Relaxed structures: MgYScAl

In MgYScAl, every Mg atom was replaced by Zn, Ag or In. Each began in the structure of MgYScAl, and the atoms and the lattice relaxed within its symmetry.

MgYScAl (F-43m), relaxed in OFR2 (VASP):
{"group": "F-43m", "cell": {"a": 7.096}, "sites": [["Al", "4d", 0.25, 0.25, 0.75], ["Mg", "4c", 0.25, 0.25, 0.25], ["Sc", "4b", 0, 0, 0.5], ["Y", "4a", 0, 0, 0]]}

MgYScAl (F-43m), relaxed in rSCAN (GPAW):
{"group": "F-43m", "cell": {"a": 7.147}, "sites": [["Al", "4d", 0.25, 0.25, 0.75], ["Mg", "4c", 0.25, 0.25, 0.25], ["Sc", "4b", 0, 0, 0.5], ["Y", "4a", 0, 0, 0]]}

MgYScAl (F-43m), relaxed in HISS (our DFT code):
{"group": "F-43m", "cell": {"a": 7.137}, "sites": [["Al", "4d", 0.25, 0.25, 0.75], ["Mg", "4c", 0.25, 0.25, 0.25], ["Sc", "4b", 0, 0, 0.5], ["Y", "4a", 0, 0, 0]]}

ZnYScAl (F-43m), relaxed in PBEsol (our DFT code):
{"group": "F-43m", "cell": {"a": 6.888}, "sites": [["Al", "4d", 0.25, 0.25, 0.75], ["Sc", "4b", 0, 0, 0.5], ["Y", "4a", 0, 0, 0], ["Zn", "4c", 0.25, 0.25, 0.25]]}

ZnYScAl (F-43m), relaxed in LDA (VASP):
{"group": "F-43m", "cell": {"a": 6.814}, "sites": [["Al", "4d", 0.25, 0.25, 0.75], ["Sc", "4b", 0, 0, 0.5], ["Y", "4a", 0, 0, 0], ["Zn", "4c", 0.25, 0.25, 0.25]]}

ZnYScAl (F-43m), relaxed in OFR2 (VASP):
{"group": "F-43m", "cell": {"a": 6.902}, "sites": [["Al", "4d", 0.25, 0.25, 0.75], ["Sc", "4b", 0, 0, 0.5], ["Y", "4a", 0, 0, 0], ["Zn", "4c", 0.25, 0.25, 0.25]]}

ZnYScAl (F-43m), relaxed in rSCAN (GPAW):
{"group": "F-43m", "cell": {"a": 6.952}, "sites": [["Al", "4d", 0.25, 0.25, 0.75], ["Sc", "4b", 0, 0, 0.5], ["Y", "4a", 0, 0, 0], ["Zn", "4c", 0.25, 0.25, 0.25]]}

ZnYScAl (F-43m), relaxed in HSE06 (our DFT code):
{"group": "F-43m", "cell": {"a": 6.97}, "sites": [["Al", "4d", 0.25, 0.25, 0.75], ["Sc", "4b", 0, 0, 0.5], ["Y", "4a", 0, 0, 0], ["Zn", "4c", 0.25, 0.25, 0.25]]}

ZnYScAl (F-43m), relaxed in HISS (our DFT code):
{"group": "F-43m", "cell": {"a": 6.96}, "sites": [["Al", "4d", 0.25, 0.25, 0.75], ["Sc", "4b", 0, 0, 0.5], ["Y", "4a", 0, 0, 0], ["Zn", "4c", 0.25, 0.25, 0.25]]}

AgYScAl (F-43m), relaxed in PBEsol (our DFT code):
{"group": "F-43m", "cell": {"a": 6.995}, "sites": [["Ag", "4c", 0.25, 0.25, 0.25], ["Al", "4d", 0.25, 0.25, 0.75], ["Sc", "4b", 0, 0, 0.5], ["Y", "4a", 0, 0, 0]]}

AgYScAl (F-43m), relaxed in LDA (VASP):
{"group": "F-43m", "cell": {"a": 6.922}, "sites": [["Ag", "4c", 0.25, 0.25, 0.25], ["Al", "4d", 0.25, 0.25, 0.75], ["Sc", "4b", 0, 0, 0.5], ["Y", "4a", 0, 0, 0]]}

AgYScAl (F-43m), relaxed in OFR2 (VASP):
{"group": "F-43m", "cell": {"a": 7.01}, "sites": [["Ag", "4c", 0.25, 0.25, 0.25], ["Al", "4d", 0.25, 0.25, 0.75], ["Sc", "4b", 0, 0, 0.5], ["Y", "4a", 0, 0, 0]]}

AgYScAl (F-43m), relaxed in rSCAN (GPAW):
{"group": "F-43m", "cell": {"a": 7.064}, "sites": [["Ag", "4c", 0.25, 0.25, 0.25], ["Al", "4d", 0.25, 0.25, 0.75], ["Sc", "4b", 0, 0, 0.5], ["Y", "4a", 0, 0, 0]]}

AgYScAl (F-43m), relaxed in HSE06 (our DFT code):
{"group": "F-43m", "cell": {"a": 7.081}, "sites": [["Ag", "4c", 0.25, 0.25, 0.25], ["Al", "4d", 0.25, 0.25, 0.75], ["Sc", "4b", 0, 0, 0.5], ["Y", "4a", 0, 0, 0]]}

AgYScAl (F-43m), relaxed in HISS (our DFT code):
{"group": "F-43m", "cell": {"a": 7.078}, "sites": [["Ag", "4c", 0.25, 0.25, 0.25], ["Al", "4d", 0.25, 0.25, 0.75], ["Sc", "4b", 0, 0, 0.5], ["Y", "4a", 0, 0, 0]]}

InYScAl (F-43m), relaxed in LDA (VASP):
{"group": "F-43m", "cell": {"a": 7.007}, "sites": [["Al", "4d", 0.25, 0.25, 0.75], ["In", "4c", 0.25, 0.25, 0.25], ["Sc", "4b", 0, 0, 0.5], ["Y", "4a", 0, 0, 0]]}

InYScAl (F-43m), relaxed in OFR2 (VASP):
{"group": "F-43m", "cell": {"a": 7.101}, "sites": [["Al", "4d", 0.25, 0.25, 0.75], ["In", "4c", 0.25, 0.25, 0.25], ["Sc", "4b", 0, 0, 0.5], ["Y", "4a", 0, 0, 0]]}

InYScAl (F-43m), relaxed in rSCAN (GPAW):
{"group": "F-43m", "cell": {"a": 7.154}, "sites": [["Al", "4d", 0.25, 0.25, 0.75], ["In", "4c", 0.25, 0.25, 0.25], ["Sc", "4b", 0, 0, 0.5], ["Y", "4a", 0, 0, 0]]}

InYScAl (F-43m), relaxed in HSE06 (our DFT code):
{"group": "F-43m", "cell": {"a": 7.156}, "sites": [["Al", "4d", 0.25, 0.25, 0.75], ["In", "4c", 0.25, 0.25, 0.25], ["Sc", "4b", 0, 0, 0.5], ["Y", "4a", 0, 0, 0]]}

InYScAl (F-43m), relaxed in HISS (our DFT code):
{"group": "F-43m", "cell": {"a": 7.146}, "sites": [["Al", "4d", 0.25, 0.25, 0.75], ["In", "4c", 0.25, 0.25, 0.25], ["Sc", "4b", 0, 0, 0.5], ["Y", "4a", 0, 0, 0]]}

AgYScAl (F-43m), held on the lattice of MgYScAl, relaxed in r2SCAN (our DFT code):
{"group": "F-43m", "cell": {"a": 7.15}, "sites": [["Ag", "4c", 0.25, 0.25, 0.25], ["Al", "4d", 0.25, 0.25, 0.75], ["Sc", "4b", 0, 0, 0.5], ["Y", "4a", 0, 0, 0]]}

AgYScAl (F-43m), held on the lattice of MgYScAl, relaxed in PBEsol (our DFT code):
{"group": "F-43m", "cell": {"a": 7.08}, "sites": [["Ag", "4c", 0.25, 0.25, 0.25], ["Al", "4d", 0.25, 0.25, 0.75], ["Sc", "4b", 0, 0, 0.5], ["Y", "4a", 0, 0, 0]]}

AgYScAl (F-43m), held on the lattice of MgYScAl, relaxed in LDA (VASP):
{"group": "F-43m", "cell": {"a": 7.002}, "sites": [["Ag", "4c", 0.25, 0.25, 0.25], ["Al", "4d", 0.25, 0.25, 0.75], ["Sc", "4b", 0, 0, 0.5], ["Y", "4a", 0, 0, 0]]}

AgYScAl (F-43m), held on the lattice of MgYScAl, relaxed in OFR2 (VASP):
{"group": "F-43m", "cell": {"a": 7.096}, "sites": [["Ag", "4c", 0.25, 0.25, 0.25], ["Al", "4d", 0.25, 0.25, 0.75], ["Sc", "4b", 0, 0, 0.5], ["Y", "4a", 0, 0, 0]]}

AgYScAl (F-43m), held on the lattice of MgYScAl, relaxed in rSCAN (GPAW):
{"group": "F-43m", "cell": {"a": 7.147}, "sites": [["Ag", "4c", 0.25, 0.25, 0.25], ["Al", "4d", 0.25, 0.25, 0.75], ["Sc", "4b", 0, 0, 0.5], ["Y", "4a", 0, 0, 0]]}

AgYScAl (F-43m), held on the lattice of MgYScAl, relaxed in HSE06 (our DFT code):
{"group": "F-43m", "cell": {"a": 7.14}, "sites": [["Ag", "4c", 0.25, 0.25, 0.25], ["Al", "4d", 0.25, 0.25, 0.75], ["Sc", "4b", 0, 0, 0.5], ["Y", "4a", 0, 0, 0]]}

AgYScAl (F-43m), held on the lattice of MgYScAl, relaxed in HISS (our DFT code):
{"group": "F-43m", "cell": {"a": 7.137}, "sites": [["Ag", "4c", 0.25, 0.25, 0.25], ["Al", "4d", 0.25, 0.25, 0.75], ["Sc", "4b", 0, 0, 0.5], ["Y", "4a", 0, 0, 0]]}
